Relaxed structures: YRu3B2

One point defect at a time was put into YRu3B2: Y vacancy; Ru-on-Y antisite; Ru vacancy. The perfect cell has 36 atoms. Its lattice was held, and the atoms relaxed.

A neutral Y vacancy in YRu3B2 (P6/mmm), 36-atom cell, relaxed in PBEsol (VASP):
{"group": "R-3m", "cell": {"a": 9.444, "c": 17.974}, "sites": [["B", "18f", 0, 0.3353, 0], ["B", "18g", 0, 0.3345, 0.5], ["Ru", "18h", 0.001, 0.5005, 0.9144], ["Ru", "18h", 0.005, 0.5025, 0.2524], ["Ru", "18h", 0.0085, 0.5043, 0.416], ["Y", "3b", 0, 0, 0.5], ["Y", "6c", 0, 0, 0.1453], ["Y", "6c", 0, 0, 0.3273]]}

A neutral Ru-on-Y antisite in YRu3B2 (P6/mmm), 36-atom cell, relaxed in PBEsol (VASP):
{"group": "R-3m", "cell": {"a": 9.444, "c": 17.974}, "sites": [["B", "18f", 0, 0.3406, 0], ["B", "18g", 0, 0.3345, 0.5], ["Ru", "3a", 0, 0, 0], ["Ru", "18h", 0.0005, 0.5003, 0.9145], ["Ru", "18h", 0.0125, 0.5062, 0.5861], ["Ru", "18h", 0.013, 0.5065, 0.7478], ["Y", "3b", 0, 0, 0.5], ["Y", "6c", 0, 0, 0.1585], ["Y", "6c", 0, 0, 0.3303]]}

A neutral Ru vacancy in YRu3B2 (P6/mmm), 36-atom cell, relaxed in PBEsol (VASP):
{"group": "C2/m", "cell": {"a": 13.165, "b": 9.444, "c": 8.101, "beta": 113.23}, "sites": [["B", "8j", 0.0835, 0.168, 0.9166], ["B", "8j", 0.0841, 0.3346, 0.4153], ["B", "8j", 0.2493, 0.1699, 0.7512], ["Ru", "2a", 0, 0, 0], ["Ru", "4e", 0.25, 0.25, 0], ["Ru", "4f", 0.25, 0.25, 0.5], ["Ru", "4i", 0.162, 0, 0.8253], ["Ru", "4i", 0.1749, 0.5, 0.3403], ["Ru", "8j", 0.0812, 0.2551, 0.6624], ["Ru", "8j", 0.0824, 0.2538, 0.1653], ["Y", "4i", 0.0806, 0, 0.4106], ["Y", "4i", 0.083, 0.5, 0.9157], ["Y", "4i", 0.2433, 0, 0.2375]]}
